Crystal record: Sc2Ni6Ge (C2/m)

The starting structure is a calculated one from the Alexandria database (agm005751370).

How was it computed?
The geometry is from r2SCAN (VASP, 500 eV cutoff) under symmetry constraints. Values from the machine-learned potential SevenNet-0 follow a separate relaxation.

Computing times, on virtual CPUs of a shared Intel Xeon server
Method | k-points | One run
r2SCAN (VASP) | 8×8×6 | not given
r2SCAN (GPAW) | 8×8×6 | 12 min on 8 CPUs
OFR2 (VASP) | 8×8×6 | not given
SevenNet-0 | n/a | under 1 s on 1 CPU
One run is the wall time to compute the 9-atom cell from scratch, at fixed geometry with those k-points, plus any analysis of its bands, orbitals and charges, which differs between methods.

The properties listed below are for a state with no moment on Ni. The density of states is a broadened average over interpolated bands, and can be 20% or more from the value at the Fermi level itself.

What does the calculation predict?
Formation energy (eV/atom): r2SCAN gives −0.451, SevenNet-0 gives −0.481
Volume per atom (Å³): r2SCAN gives 13.19, SevenNet-0 gives 13.57
Bulk modulus (GPa): SevenNet-0 gives 146
Density of states within 0.4 eV of E_F (states/eV per atom): r2SCAN gives 0.67

It has no band gap in r2SCAN, and the states at the Fermi level are mainly Ni d.

What is known of its stability?
At 0 K, SevenNet-0 finds no imaginary vibration in a supercell of 72 atoms.

Where are the atoms?
The crystal is monoclinic (C2/m). Its primitive cell in POSCAR format:
Sc2Ni6Ge
1.0
4.282 -2.5404 0.0068
4.282 2.5404 0.0068
-1.2322 0 5.4554
Sc Ni Ge
2 6 1
Direct
0.3525 0.3525 0.1526
0.6475 0.6475 0.8474
0.1274 0.1274 0.6813
0.8726 0.8726 0.3187
0.8663 0.3933 0.3331
0.1337 0.6067 0.6669
0.6067 0.1337 0.6669
0.3933 0.8663 0.3331
0 0 0